Relaxed structures: K2AgI3

In K2AgI3, every K atom was replaced by Na or Rb. Each began in the structure of K2AgI3, and the atoms and the lattice relaxed within its symmetry.

K2AgI3 (P-3m1), unstable to distortion according to a learned potential, relaxed in r2SCAN (VASP):
{"group": "P-3m1", "cell": {"a": 4.717, "c": 11.906}, "sites": [["Ag", "1a", 0, 0, 0], ["I", "1b", 0, 0, 0.5], ["I", "2d", "1/3", "2/3", 0.867], ["K", "2d", "1/3", "2/3", 0.317]]}

Rb2AgI3 (P-3m1), unstable to distortion according to a learned potential, relaxed in PBEsol (VASP):
{"group": "P-3m1", "cell": {"a": 4.707, "c": 12.261}, "sites": [["Ag", "1a", 0, 0, 0], ["I", "1b", 0, 0, 0.5], ["I", "2d", "1/3", "2/3", 0.8794], ["Rb", "2d", "1/3", "2/3", 0.3109]]}

Rb2AgI3 (P-3m1), held on the lattice of K2AgI3, relaxed in r2SCAN (VASP):
{"group": "P-3m1", "cell": {"a": 4.717, "c": 11.904}, "sites": [["Ag", "1a", 0, 0, 0], ["I", "1b", 0, 0, 0.5], ["I", "2d", "1/3", "2/3", 0.874], ["Rb", "2d", "1/3", "2/3", 0.313]]}

Rb2AgI3 (P-3m1), held on the lattice of K2AgI3, relaxed in PBEsol (VASP):
{"group": "P-3m1", "cell": {"a": 4.625, "c": 11.785}, "sites": [["Ag", "1a", 0, 0, 0], ["I", "1b", 0, 0, 0.5], ["I", "2d", "1/3", "2/3", 0.8771], ["Rb", "2d", "1/3", "2/3", 0.3116]]}
